Relaxed structures: MgScPt4Si2

One point defect at a time was put into MgScPt4Si2: Mg-on-Si antisite (9-fold site); Sc-on-Pt antisite (site 1 of 2); Pt vacancy (site 2 of 2). The perfect cell has 24 atoms. Its lattice was held, and the atoms relaxed.

A neutral Mg-on-Si antisite (9-fold site) in MgScPt4Si2 (Amm2), 24-atom cell, relaxed in r2SCAN:
{"group": "Amm2", "cell": {"a": 7.003, "b": 10.642, "c": 10.109}, "sites": [["Mg", "2b", 0.5, 0, 0.1872], ["Mg", "2b", 0.5, 0, 0.9143], ["Mg", "4e", 0.5, 0.1609, 0.4219], ["Pt", "4c", 0.196, 0, 0.3278], ["Pt", "4c", 0.2973, 0, 0.5988], ["Pt", "8f", 0.2031, 0.1711, 0.818], ["Pt", "8f", 0.2905, 0.1776, 0.0869], ["Sc", "2a", 0, 0, 0.0009], ["Sc", "4d", 0, 0.1647, 0.4997], ["Si", "2a", 0, 0, 0.7249], ["Si", "4d", 0, 0.1642, 0.2196], ["Si", "4e", 0.5, 0.1709, 0.697]]}

A neutral Mg-on-Si antisite (9-fold site) in MgScPt4Si2 (Amm2), 24-atom cell, relaxed in PBEsol:
{"group": "Amm2", "cell": {"a": 6.993, "b": 10.593, "c": 10.033}, "sites": [["Mg", "2b", 0.5, 0, 0.1875], ["Mg", "2b", 0.5, 0, 0.9141], ["Mg", "4e", 0.5, 0.1615, 0.4199], ["Pt", "4c", 0.1956, 0, 0.3278], ["Pt", "4c", 0.2973, 0, 0.5979], ["Pt", "8f", 0.2029, 0.1705, 0.8185], ["Pt", "8f", 0.2904, 0.1776, 0.0869], ["Sc", "2a", 0, 0, 0.0023], ["Sc", "4d", 0, 0.1647, 0.501], ["Si", "2a", 0, 0, 0.7253], ["Si", "4d", 0, 0.1643, 0.2201], ["Si", "4e", 0.5, 0.1702, 0.6962]]}

A neutral Sc-on-Pt antisite (site 1 of 2) in MgScPt4Si2 (Amm2), 24-atom cell, relaxed in r2SCAN:
24
Lattice="-7.0031 0 0 0 -5.321 -5.0544 0 -5.321 5.0544" pbc="T T T"
Mg -3.614 -5.321 -4.212
Pt -5.582 -7.207 -3.255
Pt -5.582 -3.435 -3.255
Pt -1.453 -6.959 -3.211
Pt -1.453 -3.683 -3.211
Si -6.937 -5.321 -2.216
Si -3.558 -7.08 -1.956
Si -3.558 -3.562 -1.956
Pt -4.961 -8.979 -1.029
Pt -4.961 -1.663 -1.029
Pt -2.125 -8.78 -0.925
Pt -4.948 -5.321 -0.864
Pt -2.099 -5.321 -0.903
Pt -2.125 -1.862 -0.925
Sc -0.039 -7.15 -0.038
Sc -0.039 -3.492 -0.038
Mg -3.338 -7.184 0.829
Mg -3.338 -3.458 0.829
Sc -5.473 -5.321 1.78
Pt -1.277 -5.321 1.835
Si -0.121 -7.189 2.81
Si -0.121 -3.453 2.81
Si -3.289 -5.321 3.21
Sc -0.038 -5.321 5.048

A neutral Sc-on-Pt antisite (site 1 of 2) in MgScPt4Si2 (Amm2), 24-atom cell, relaxed in PBEsol:
24
Lattice="-6.9933 0 0 0 -5.2963 -5.0167 0 -5.2963 5.0167" pbc="T T T"
Mg -3.605 -5.296 -4.177
Pt -5.575 -7.161 -3.24
Pt -1.449 -6.923 -3.193
Pt -1.449 -3.67 -3.193
Pt -5.575 -3.432 -3.24
Si -6.92 -5.296 -2.204
Si -3.548 -7.043 -1.936
Si -3.548 -3.55 -1.936
Pt -4.954 -8.914 -1.012
Pt -4.954 -1.678 -1.012
Pt -2.121 -8.743 -0.914
Pt -4.93 -5.296 -0.856
Pt -2.085 -5.296 -0.894
Pt -2.121 -1.849 -0.914
Sc -0.038 -7.116 -0.043
Sc -0.038 -3.477 -0.043
Mg -3.34 -7.139 0.843
Mg -3.34 -3.453 0.843
Sc -5.479 -5.296 1.765
Pt -1.288 -5.296 1.818
Si -0.116 -7.156 2.784
Si -0.116 -3.437 2.784
Si -3.306 -5.296 3.18
Sc -0.038 -5.296 4.992

A neutral Pt vacancy (site 2 of 2) in MgScPt4Si2 (Amm2), 24-atom cell, relaxed in r2SCAN:
23
Lattice="-7.0031 0 0 0 -5.321 -5.0544 0 -5.321 5.0544" pbc="T T T"
Mg -3.503 -5.321 -4.299
Pt -1.439 -7.129 -3.288
Pt -1.439 -3.513 -3.288
Pt -5.592 -6.951 -3.151
Pt -5.592 -3.691 -3.151
Si -0.111 -5.321 -2.291
Si -3.508 -7.018 -1.967
Si -3.508 -3.624 -1.967
Pt -2.062 -8.804 -0.969
Pt -2.16 -5.321 -0.957
Pt -2.062 -1.838 -0.969
Pt -4.903 -8.76 -0.938
Pt -4.903 -1.882 -0.938
Sc -6.912 -7.07 0.02
Sc -6.912 -3.572 0.02
Mg -3.528 -7.042 0.823
Mg -3.528 -3.6 0.823
Pt -1.412 -5.321 1.833
Pt -5.601 -5.321 1.96
Si -6.978 -7.157 2.832
Si -6.978 -3.485 2.832
Si -3.476 -5.321 3.105
Sc -0.009 -5.321 4.991

A neutral Pt vacancy (site 2 of 2) in MgScPt4Si2 (Amm2), 24-atom cell, relaxed in PBEsol:
23
Lattice="-6.9933 0 0 0 -5.2963 -5.0167 0 -5.2963 5.0167" pbc="T T T"
Mg -3.49 -5.296 -4.249
Pt -1.433 -7.083 -3.262
Pt -1.433 -3.51 -3.262
Pt -5.582 -6.941 -3.146
Pt -5.582 -3.652 -3.146
Si -0.079 -5.296 -2.263
Si -3.51 -6.98 -1.944
Si -3.51 -3.613 -1.944
Pt -2.065 -8.758 -0.96
Pt -2.065 -1.834 -0.96
Pt -4.901 -8.74 -0.929
Pt -2.139 -5.296 -0.94
Pt -4.901 -1.853 -0.929
Sc -6.908 -7.038 0.003
Sc -6.908 -3.555 0.003
Mg -3.526 -7.017 0.834
Mg -3.526 -3.575 0.834
Pt -1.408 -5.296 1.817
Pt -5.597 -5.296 1.934
Si -6.976 -7.12 2.802
Si -6.976 -3.472 2.802
Si -3.471 -5.296 3.091
Sc -0.015 -5.296 4.945
